Computed properties of Ti6Fe4ZnIn (I4/mmm)

Ti6Fe4ZnIn was modelled from Ti3Fe2Zn (P4/mmm) by replacing 50% of the Zn by In in an ordered pattern.

The geometry is from r2SCAN (our DFT code, 500 eV cutoff) under symmetry constraints. Values from the hybrid HSE06 (our DFT code) and PBEsol (our DFT code) follow a separate relaxation.

Computing times, on virtual CPUs of a shared AMD EPYC server
Method | k-points | One run
r2SCAN (our DFT code) | 8×8×8 | 1.9 min on 1 CPU
r2SCAN (VASP) | 8×8×8 | not given
PBEsol (our DFT code) | 8×8×8 | 72 s on 1 CPU
r2SCAN+rVV10 (our DFT code) | 8×8×8 | 80 s on 1 CPU
HSE06 (our DFT code) | 8×8×8 | 65 s on 16 CPUs
One run is the wall time to compute the 12-atom cell from scratch, at fixed geometry with those k-points, plus any analysis of its bands, orbitals and charges, which differs between methods.

The properties listed below are for a state with no moment on Fe. HSE06 tends to make a metal's bands too wide and its moments too large, so a GGA is often nearer to measurement. The density of states is a broadened average over interpolated bands, and can be 20% or more from the value at the Fermi level itself.

Formation energy (eV/atom): r2SCAN gives −0.180, HSE06 gives 0.014, PBEsol gives −0.347
Volume per atom (Å³): r2SCAN gives 14.15, HSE06 gives 14.08, PBEsol gives 13.87
Bulk modulus (GPa): PBEsol gives 160
Density of states within 0.4 eV of E_F (states/eV per atom): r2SCAN gives 0.60, HSE06 gives 0.35, PBEsol gives 0.72
Shear modulus (GPa): PBEsol gives 71
Debye temperature from elasticity (K): PBEsol gives 446

It has no band gap in r2SCAN, and the states at the Fermi level are mainly Ti d. It has none in HSE06 either.

At 0 K, r2SCAN finds no imaginary vibration at the zone centre. Its r2SCAN energy of mixing from Ti3Fe2Zn and Ti3Fe2In in the P4/mmm structure is +19 meV/atom.

The crystal is tetragonal (I4/mmm). Its primitive cell in fractional coordinates:
a, b, c = 4.167, 4.167, 10.214 Å; α, β, γ = 101.77°, 101.77°, 90°
Ti 0 0 0
Ti 0.5 0.5 0
Ti 0.15 0.15 0.3001
Ti 0.65 0.65 0.3001
Ti 0.35 0.35 0.6999
Ti 0.85 0.85 0.6999
Fe 0.0755 0.5755 0.151
Fe 0.5754 0.0754 0.1508
Fe 0.4245 0.9245 0.849
Fe 0.9246 0.4246 0.8492
In 0.25 0.75 0.5
Zn 0.75 0.25 0.5